Relaxed structures: ScVB4

In ScVB4, every V atom was replaced by Cr, Nb or Ta. Each began in the structure of ScVB4, and the atoms and the lattice relaxed within its symmetry.

ScTaB4 (Pmmm), held on the lattice of ScVB4, relaxed in PBE (GPAW):
{"group": "Pmmm", "cell": {"a": 3.05, "b": 3.277, "c": 5.291}, "sites": [["B", "2r", 0, 0.5, 0.333], ["B", "2t", 0.5, 0.5, 0.1666], ["Sc", "1d", 0.5, 0, 0.5], ["Ta", "1a", 0, 0, 0]]}
